Relaxed structures: ZrVGe

In ZrVGe, one V atom in 10 was replaced by Ti or Hf. All runs used one cell of 30 atoms, in which the atoms and the lattice relaxed.

Ti substituting for V in ZrVGe (I4/mmm), 1 in 10, relaxed in r2SCAN:
{"group": "C2/m", "cell": {"a": 11.801, "b": 14.58, "c": 8.35, "beta": 134.74}, "sites": [["Ge", "4h", 0, 0.373, 0.5], ["Ge", "8j", 0.0995, 0.1268, 0.8997], ["Ge", "8j", 0.2018, 0.3732, 0.3036], ["Ti", "2b", 0, 0.5, 0], ["V", "2a", 0, 0, 0], ["V", "4i", 0.0998, 0, 0.3972], ["V", "4i", 0.1046, 0.5, 0.4137], ["V", "4i", 0.1884, 0, 0.7853], ["V", "4i", 0.1994, 0.5, 0.8019], ["Zr", "4h", 0, 0.177, 0.5], ["Zr", "8j", 0.1007, 0.3235, 0.9009], ["Zr", "8j", 0.1998, 0.1766, 0.2988]]}

Ti substituting for V in ZrVGe (I4/mmm), 1 in 10, relaxed in PBEsol:
{"group": "C2/m", "cell": {"a": 11.681, "b": 14.471, "c": 8.267, "beta": 134.64}, "sites": [["Ge", "4g", 0, 0.1271, 0], ["Ge", "8j", 0.0995, 0.3729, 0.3996], ["Ge", "8j", 0.2019, 0.1271, 0.8037], ["Ti", "2c", 0, 0, 0.5], ["V", "2d", 0, 0.5, 0.5], ["V", "4i", 0.1, 0.5, 0.8973], ["V", "4i", 0.1048, 0, 0.9131], ["V", "4i", 0.1891, 0.5, 0.2863], ["V", "4i", 0.2, 0, 0.3027], ["Zr", "4g", 0, 0.3224, 0], ["Zr", "8j", 0.1006, 0.1768, 0.4008], ["Zr", "8j", 0.1999, 0.3229, 0.7988]]}

Hf substituting for V in ZrVGe (I4/mmm), 1 in 10, relaxed in r2SCAN:
{"group": "C2/m", "cell": {"a": 11.794, "b": 14.644, "c": 8.353, "beta": 134.39}, "sites": [["Ge", "4h", 0, 0.3728, 0.5], ["Ge", "8j", 0.0989, 0.1266, 0.8984], ["Ge", "8j", 0.2049, 0.3712, 0.3093], ["Hf", "2b", 0, 0.5, 0], ["V", "2a", 0, 0, 0], ["V", "4i", 0.1015, 0, 0.3966], ["V", "4i", 0.1082, 0.5, 0.4243], ["V", "4i", 0.1791, 0, 0.7728], ["V", "4i", 0.1991, 0.5, 0.8056], ["Zr", "4h", 0, 0.1779, 0.5], ["Zr", "8j", 0.1012, 0.3229, 0.9016], ["Zr", "8j", 0.1994, 0.1765, 0.2962]]}

Hf substituting for V in ZrVGe (I4/mmm), 1 in 10, relaxed in PBEsol:
{"group": "C2/m", "cell": {"a": 11.665, "b": 14.531, "c": 8.266, "beta": 134.21}, "sites": [["Ge", "4g", 0, 0.1271, 0], ["Ge", "8j", 0.099, 0.373, 0.3983], ["Ge", "8j", 0.2052, 0.1292, 0.8097], ["Hf", "2c", 0, 0, 0.5], ["V", "2d", 0, 0.5, 0.5], ["V", "4i", 0.1017, 0.5, 0.8963], ["V", "4i", 0.1087, 0, 0.9238], ["V", "4i", 0.1795, 0.5, 0.2734], ["V", "4i", 0.2001, 0, 0.3069], ["Zr", "4g", 0, 0.3214, 0], ["Zr", "8j", 0.1009, 0.1773, 0.4015], ["Zr", "8j", 0.1994, 0.3231, 0.7961]]}
